Relaxed structures: In3Te4

A uniaxial stress strained In3Te4 along [1-100]. Positive strain is tensile. The atoms and the rest of the lattice relaxed, so that the only stress is the imposed one.

In3Te4 (R-3m), relaxed in r2SCAN+D3(BJ):
{"group": "R-3m", "cell": {"a": 4.27, "c": 41.243}, "sites": [["In", "3a", 0, 0, 0], ["In", "6c", 0, 0, 0.4256], ["Te", "6c", 0, 0, 0.1276], ["Te", "6c", 0, 0, 0.2908]]}

In3Te4 (R-3m), relaxed in rVV10:
{"group": "R-3m", "cell": {"a": 4.379, "c": 41.008}, "sites": [["In", "3a", 0, 0, 0], ["In", "6c", 0, 0, 0.4279], ["Te", "6c", 0, 0, 0.1311], ["Te", "6c", 0, 0, 0.2897]]}

In3Te4 (R-3m), -1.6% uniaxial strain along [1-100], relaxed in r2SCAN+D3(BJ):
{"group": "C2/m", "cell": {"a": 7.279, "b": 4.293, "c": 14.033, "beta": 100.13}, "sites": [["In", "2a", 0, 0, 0], ["In", "4i", 0.0709, 0.5, 0.7235], ["Te", "4i", 0.1295, 0, 0.3828], ["Te", "4i", 0.2088, 0.5, 0.1275]]}

In3Te4 (R-3m), -1.6% uniaxial strain along [1-100], relaxed in rVV10:
{"group": "C2/m", "cell": {"a": 7.463, "b": 4.4, "c": 13.986, "beta": 100.49}, "sites": [["In", "2a", 0, 0, 0], ["In", "4i", 0.0687, 0.5, 0.7167], ["Te", "4i", 0.133, 0, 0.3928], ["Te", "4i", 0.2103, 0.5, 0.1309]]}

In3Te4 (R-3m), -0.8% uniaxial strain along [1-100], relaxed in r2SCAN+D3(BJ):
{"group": "C2/m", "cell": {"a": 7.338, "b": 4.281, "c": 13.999, "beta": 100.13}, "sites": [["In", "2a", 0, 0, 0], ["In", "4i", 0.0726, 0.5, 0.7234], ["Te", "4i", 0.1286, 0, 0.3829], ["Te", "4i", 0.209, 0.5, 0.1275]]}

In3Te4 (R-3m), -0.8% uniaxial strain along [1-100], relaxed in rVV10:
{"group": "C2/m", "cell": {"a": 7.524, "b": 4.389, "c": 13.945, "beta": 100.47}, "sites": [["In", "2a", 0, 0, 0], ["In", "4i", 0.0704, 0.5, 0.7165], ["Te", "4i", 0.132, 0, 0.393], ["Te", "4i", 0.2103, 0.5, 0.1309]]}

In3Te4 (R-3m), +0.8% uniaxial strain along [1-100], relaxed in r2SCAN+D3(BJ):
{"group": "C2/m", "cell": {"a": 7.456, "b": 4.26, "c": 13.935, "beta": 100.25}, "sites": [["In", "2a", 0, 0, 0], ["In", "4i", 0.0764, 0.5, 0.7229], ["Te", "4i", 0.1266, 0, 0.383], ["Te", "4i", 0.2094, 0.5, 0.1275]]}

In3Te4 (R-3m), +0.8% uniaxial strain along [1-100], relaxed in rVV10:
{"group": "C2/m", "cell": {"a": 7.646, "b": 4.369, "c": 13.859, "beta": 100.52}, "sites": [["In", "2a", 0, 0, 0], ["In", "4i", 0.0738, 0.5, 0.7159], ["Te", "4i", 0.1302, 0, 0.3935], ["Te", "4i", 0.2105, 0.5, 0.1311]]}

In3Te4 (R-3m), +1.6% uniaxial strain along [1-100], relaxed in r2SCAN+D3(BJ):
{"group": "C2/m", "cell": {"a": 7.515, "b": 4.251, "c": 13.908, "beta": 100.39}, "sites": [["In", "2a", 0, 0, 0], ["In", "4i", 0.0786, 0.5, 0.7227], ["Te", "4i", 0.1255, 0, 0.383], ["Te", "4i", 0.2097, 0.5, 0.1274]]}

In3Te4 (R-3m), +1.6% uniaxial strain along [1-100], relaxed in rVV10:
{"group": "C2/m", "cell": {"a": 7.706, "b": 4.361, "c": 13.817, "beta": 100.61}, "sites": [["In", "2a", 0, 0, 0], ["In", "4i", 0.0756, 0.5, 0.7155], ["Te", "4i", 0.1293, 0, 0.3938], ["Te", "4i", 0.2107, 0.5, 0.1312]]}

In3Te4 (R-3m), +1.6% uniaxial strain along [1-100], other dimensions held, relaxed in r2SCAN+D3(BJ):
{"group": "C2/m", "cell": {"a": 7.515, "b": 4.271, "c": 13.969, "beta": 100.33}, "sites": [["In", "2a", 0, 0, 0], ["In", "4i", 0.0783, 0.5, 0.7235], ["Te", "4i", 0.1251, 0, 0.3814], ["Te", "4i", 0.2092, 0.5, 0.1267]]}

In3Te4 (R-3m), +1.6% uniaxial strain along [1-100], other dimensions held, relaxed in rVV10:
{"group": "C2/m", "cell": {"a": 7.706, "b": 4.379, "c": 13.909, "beta": 100.64}, "sites": [["In", "2a", 0, 0, 0], ["In", "4i", 0.0751, 0.5, 0.7162], ["Te", "4i", 0.1293, 0, 0.3923], ["Te", "4i", 0.2107, 0.5, 0.1306]]}
